Orthorhombic Ca2In2O5 from first principles

This crystal was modelled from Ba2In2O5 (Ima2) by replacing Ba by Ca, then relaxing it anew from a structure of space group Pmm2.

PBEsol: plane-wave DFT, gave the structure
HSE06: hybrid DFT, at the PBEsol geometry
SevenNet-l3i5: machine-learned potential, relaxed for itself

Computing times, on virtual CPUs of a shared Intel Xeon (Granite Rapids) server
Method | k-points | One run
PBEsol | 6×3×6 | 30 s on 1 CPU
r2SCAN | 6×3×6 | 45 s on 1 CPU
HSE06 | 3×2×3 | 88 s on 1 CPU
SevenNet-l3i5 | n/a | under 1 s on 1 CPU
One run is the wall time to compute the 9-atom cell from scratch, at fixed geometry with those k-points, plus any analysis of its bands, orbitals and charges, which differs between methods.

The cell's proportions changed by 41% as it relaxed. The HSE06 k-mesh misses a band edge, which was reached by a step of 0.08 eV along the PBEsol bands.

The crystal is orthorhombic (Pmm2). Its primitive cell in POSCAR format:
Ca2In2O5
1.0
3.6208 0 0
0 7.4017 0
0 0 5.1675
O In Ca
5 2 2
Direct
0.5 0.785 0.6437
0.5 0.215 0.6437
0.5 0.5 0.0714
0 0.5 0.6307
0 0 0.1745
0.5 0.5 0.4662
0.5 0 0.4014
0 0.7238 0.9121
0 0.2762 0.9121

Ca has 6 O at 2.20 to 2.59 Å.

Property | PBEsol | HSE06 | SevenNet-l3i5
Band gap (eV) | 1.29 | 2.69 | n/a
Formation energy (eV/atom) | −2.124 | n/a | −2.086
Volume per atom (Å³) | 15.39 | n/a | 16.10
Bulk modulus (GPa) | 93 | n/a | 84
Harmonic-mean electron mass (m_e) | 0.275 | n/a | n/a
Shear modulus (GPa) | 32 | n/a | 32

In PBEsol the gap is indirect; the valence edge is mainly O p; the conduction edge is mainly In s, O p and O s.

At 0 K, PBEsol finds no imaginary vibration at the zone centre. In PBEsol another structure, of space group Ima2, lies 65 meV/atom lower.